Relaxed structures: Cs2ZrCl6

Films of Cs2ZrCl6 were cut with (110) or (111) faces. Each has the bulk's composition, and bare surfaces. The in-plane lattice was held at the bulk's, and all atoms relaxed.

Cs2ZrCl6 (Fm-3m), relaxed in HSE06 (VASP):
{"group": "Fm-3m", "cell": {"a": 10.664}, "sites": [["Cl", "24e", 0, 0, 0.2315], ["Cs", "8c", 0.25, 0.25, 0.25], ["Zr", "4a", 0, 0, 0]]}

Cs2ZrCl6 (Fm-3m), relaxed in PBEsol (Quantum ESPRESSO):
{"group": "Fm-3m", "cell": {"a": 10.354}, "sites": [["Cl", "24e", 0, 0, 0.2377], ["Cs", "8c", 0.25, 0.25, 0.25], ["Zr", "4a", 0, 0, 0]]}

The (110) surface of Cs2ZrCl6 (Fm-3m), 14.6 Å film, relaxed in HSE06 (VASP):
36
Lattice="7.5399 0 0 0 10.663 0 0 0 27.4637" pbc="T T F"
Cl 1.961 5.332 6.405
Cl 5.579 5.332 6.405
Zr 3.77 5.332 8.031
Cl 3.77 2.864 8.135
Cl 3.77 7.799 8.135
Cs 0 2.875 8.244
Cs 0 7.788 8.244
Cl 2.053 5.332 9.875
Cl 5.487 5.332 9.875
Cl 1.722 0 10.025
Cl 5.818 0 10.025
Zr 0 0 11.802
Cl 0 2.47 11.833
Cs 3.77 2.699 11.822
Cs 3.77 7.964 11.822
Cl 0 8.193 11.833
Cl 1.759 0 13.528
Cl 5.781 0 13.528
Cl 2.011 5.332 13.936
Cl 5.528 5.332 13.936
Cs 0 2.632 15.642
Cl 3.77 2.861 15.631
Cl 3.77 7.802 15.631
Cs 0 8.031 15.642
Zr 3.77 5.332 15.662
Cl 2.048 5.332 17.439
Cl 5.492 5.332 17.439
Cl 1.717 0 17.589
Cl 5.823 0 17.589
Cs 3.77 2.457 19.22
Cs 3.77 8.206 19.22
Cl 0 2.468 19.329
Cl 0 8.195 19.329
Zr 0 0 19.432
Cl 1.809 0 21.059
Cl 5.731 0 21.059

The (110) surface of Cs2ZrCl6 (Fm-3m), 14.6 Å film, relaxed in PBEsol (Quantum ESPRESSO):
36
Lattice="7.322 0 0 0 10.3549 0 0 0 27.4637" pbc="T T F"
Cl 1.856 5.177 6.571
Cl 5.466 5.177 6.571
Zr 3.661 5.177 8.187
Cl 3.661 2.718 8.295
Cl 3.661 7.637 8.295
Cs 0 2.777 8.409
Cs 0 7.578 8.409
Cl 1.955 5.177 10.029
Cl 5.367 5.177 10.029
Cl 1.714 0 10.102
Cl 5.608 0 10.102
Zr 0 0 11.877
Cl 0 2.462 11.909
Cs 3.661 2.616 11.877
Cs 3.661 7.739 11.877
Cl 0 7.893 11.909
Cl 1.755 0 13.592
Cl 5.567 0 13.592
Cl 1.906 5.177 13.871
Cl 5.416 5.177 13.871
Cs 0 2.561 15.587
Cl 3.661 2.716 15.555
Zr 3.661 5.177 15.587
Cl 3.661 7.639 15.555
Cs 0 7.794 15.587
Cl 1.706 0 17.435
Cl 5.616 0 17.435
Cl 1.947 5.177 17.361
Cl 5.375 5.177 17.361
Cs 3.661 2.401 19.055
Cs 3.661 7.954 19.055
Cl 0 2.459 19.169
Cl 0 7.896 19.169
Zr 0 0 19.277
Cl 1.805 0 20.893
Cl 5.517 0 20.893

The (110) surface of Cs2ZrCl6 (Fm-3m), 14.6 Å film, relaxed in r2SCAN (VASP):
36
Lattice="7.4129 0 0 0 10.4834 0 0 0 27.4637" pbc="T T F"
Cl 1.898 5.242 6.452
Cl 5.515 5.242 6.452
Zr 3.706 5.242 8.087
Cl 3.706 2.764 8.192
Cl 3.706 7.719 8.192
Cs 0 2.78 8.293
Cs 0 7.703 8.293
Cl 1.984 5.242 9.935
Cl 5.429 5.242 9.935
Cl 1.731 0 10.075
Cl 5.682 0 10.075
Cs 3.706 2.652 11.848
Cs 3.706 7.831 11.848
Zr 0 0 11.859
Cl 0 2.477 11.88
Cl 0 8.006 11.88
Cl 1.763 0 13.588
Cl 5.65 0 13.588
Cl 1.943 5.242 13.875
Cl 5.47 5.242 13.875
Cs 0 2.59 15.616
Cl 3.706 2.764 15.584
Zr 3.706 5.242 15.605
Cl 3.706 7.719 15.584
Cs 0 7.894 15.616
Cl 1.975 5.242 17.389
Cl 5.438 5.242 17.389
Cl 1.723 0 17.528
Cl 5.69 0 17.528
Cs 3.706 2.461 19.17
Cs 3.706 8.022 19.17
Cl 0 2.478 19.272
Cl 0 8.006 19.272
Zr 0 0 19.376
Cl 1.808 0 21.012
Cl 5.605 0 21.012

The (111) surface of Cs2ZrCl6 (Fm-3m), 12.0 Å film, relaxed in HSE06 (VASP):
18
Lattice="7.5399 0 0 -3.77 6.5297 0 0 0 21.9671" pbc="T T F"
Cl -1.766 3.333 6.468
Cl 1.766 3.333 6.468
Cl 0 6.393 6.468
Cs 0 0 6.575
Zr 0 4.353 7.838
Cl 0 2.349 9.31
Cl -1.736 5.355 9.31
Cl 1.736 5.355 9.31
Cs 3.77 2.177 9.473
Cs 0 4.353 12.494
Cl 2.034 1.174 12.657
Cl 5.506 1.174 12.657
Cl 3.77 4.181 12.657
Zr 3.77 2.177 14.129
Cs 0 0 15.392
Cl 3.77 0.137 15.499
Cl 2.004 3.196 15.499
Cl 5.536 3.196 15.499

The (111) surface of Cs2ZrCl6 (Fm-3m), 12.0 Å film, relaxed in PBEsol (Quantum ESPRESSO):
18
Lattice="7.322 0 0 -3.661 6.341 0 0 0 21.9671" pbc="T T F"
Cl -1.76 3.211 6.575
Cl 1.76 3.211 6.575
Cl 0 6.26 6.575
Cs 0 0 6.702
Zr 0 4.227 7.94
Cl 0 2.232 9.406
Cl -1.728 5.225 9.406
Cl 1.728 5.225 9.406
Cs 3.661 2.114 9.512
Cs 0 4.227 12.455
Cl 1.933 1.116 12.561
Cl 5.389 1.116 12.561
Cl 3.661 4.109 12.561
Zr 3.661 2.114 14.027
Cs 0 0 15.265
Cl 3.661 0.081 15.392
Cl 1.901 3.13 15.392
Cl 5.421 3.13 15.392

The (111) surface of Cs2ZrCl6 (Fm-3m), 12.0 Å film, relaxed in r2SCAN (VASP):
18
Lattice="7.4129 0 0 -3.7064 6.4198 0 0 0 21.9671" pbc="T T F"
Cl -1.77 3.258 6.513
Cl 1.77 3.258 6.513
Cl 0 6.323 6.513
Cs 0 0 6.584
Zr 0 4.28 7.894
Cl 0 2.268 9.364
Cl -1.743 5.286 9.364
Cl 1.743 5.286 9.364
Cs 3.706 2.14 9.492
Cs 0 4.28 12.475
Cl 1.964 1.134 12.603
Cl 5.449 1.134 12.603
Cl 3.706 4.152 12.603
Zr 3.706 2.14 14.073
Cs 0 0 15.383
Cl 3.706 0.097 15.454
Cl 1.937 3.162 15.454
Cl 5.476 3.162 15.454
